Crystal record: MgCdZnTe2Se (C2)

This crystal was modelled from MgCdZnSe3 (Imm2; itself made from ZnSe by substitution) by replacing 66.7% of the Se by Te in an ordered pattern.

Method
Structure relaxed by r2SCAN in our DFT code. Relaxed separately: the hybrid HSE06 (our DFT code) and PBEsol (our DFT code).

Computing times, on virtual CPUs of a shared AMD EPYC server
Method | k-points | One run
r2SCAN (our DFT code) | 4×4×4 | 3.1 min on 1 CPU
PBEsol (our DFT code) | 4×4×4 | 93 s on 1 CPU
OFR2 (VASP) | 4×4×4 | not given
r2SCAN+SOC (our DFT code) | 4×4×4 | 98 s on 4 CPUs
RS-DDH (our DFT code) | 3×3×3 | 1.7 min on 2 CPUs
HSE06 (our DFT code) | 3×3×3 | 1.9 min on 2 CPUs
One run is the wall time to compute the 12-atom cell from scratch, at fixed geometry with those k-points, plus any analysis of its bands, orbitals and charges, which differs between methods. One run of RS-DDH (our DFT code) leaves out the run for its permittivity. Semilocal runs correct the energies, forces and stresses of HSE06 (our DFT code) for a coarse k-mesh, and a single run's time leaves them out.

Spin-orbit coupling is left out of the properties listed below, though the crystal holds Te. The HSE06 k-mesh is coarse, which can put its gap about 0.05 eV off.

Structure
The crystal is monoclinic, C2 (No. 5), with a = 6.208 Å, b = 18.767 Å, c = 6.205 Å, β = 90.1°. Its sites are Mg 4c (0.237, 0.9257, 0.229); Zn 4c (0.234, 0.0822, 0.749); Te 2a (0, 0.3341, 0), 2b (0, 0.8380, 1/2), 2b (0, 0.5060, 1/2), 2a (0, 0.6574, 0); Se 2a (0, 0.0102, 0), 2b (0, 0.1533, 1/2); Cd 4c (0.240, 0.2427, 0.268).

Properties
Property | Method and value
Band gap (eV) | r2SCAN gives 1.74, HSE06 gives 2.09, PBEsol gives 1.18
Formation energy (eV/atom) | r2SCAN gives −0.796, HSE06 gives −0.813, PBEsol gives −0.600
Volume per atom (Å³) | r2SCAN gives 30.12, HSE06 gives 30.32, PBEsol gives 29.50
Mean static permittivity | r2SCAN gives 9.4
Bulk modulus (GPa) | HSE06 gives 44, PBEsol gives 45
Harmonic-mean electron mass (m_e) | r2SCAN gives 0.140, HSE06 gives 0.139, PBEsol gives 0.104

In r2SCAN the gap is direct in this ordered cell; the valence edge is mainly Te p.

Stability
At 0 K, r2SCAN finds no imaginary vibration at the zone centre. Its r2SCAN energy of mixing from MgCdZnSe3 and MgCdZnTe3 in the Imm2 structure is +19 meV/atom.